Cu2PbS3 (Cc)

This crystal was modelled from Cu2SnS3 (Cc) by replacing Sn by Pb.

How was it computed?
VASP relaxed the cell in PBEsol, with PBE PAW potentials (S, Cu, Pb_d), a 500 eV cutoff, Gaussian smearing of 0.1 eV. A copy was also relaxed with the machine-learned potential PET-OMAD-S.

Computing times, on virtual CPUs of a shared AMD EPYC server
Method | k-points | One run
PBEsol (VASP) | 6×6×5 | 3.8 min on 4 CPUs
HSE06 (VASP) | 3×3×3 | 12 min on 16 CPUs
PET-OMAD-S | n/a | under 1 s on 1 CPU
One run is the wall time to compute the 12-atom cell from scratch, at fixed geometry with those k-points, plus any analysis of its bands, orbitals and charges, which differs between methods.

The formation energy's elemental references include the S8 molecule. The density of states is a broadened average over interpolated bands, and can be 20% or more from the value at the Fermi level itself.

Where are the atoms?
The crystal is monoclinic, Cc (No. 9), with a = 6.750 Å, b = 11.643 Å, c = 6.675 Å, β = 109.7°. Its sites are S 4a (0.150, 0.3955, 0.413), 4a (0.143, 0.2251, 0.871), 4a (0.075, 0.0828, 0.364); Cu 4a (0.003, 0.0800, 0.006), 4a (0.495, 0.2566, 0.012); Pb 4a (0.487, 0.0941, 0.494).

What does the calculation predict?
Property | Method and value
Formation energy (eV/atom) | PBEsol gives −0.253, PET-OMAD-S gives −0.262
Volume per atom (Å³) | PBEsol gives 20.58, PET-OMAD-S gives 20.55
Bulk modulus (GPa) | PET-OMAD-S gives 66
Density of states within 0.4 eV of E_F (states/eV per atom) | PBEsol gives 0.57

It has no band gap in PBEsol, and the states at the Fermi level are mainly S p and Cu d.

What is known of its stability?
At 0 K, PET-OMAD-S finds no imaginary vibration at the zone centre.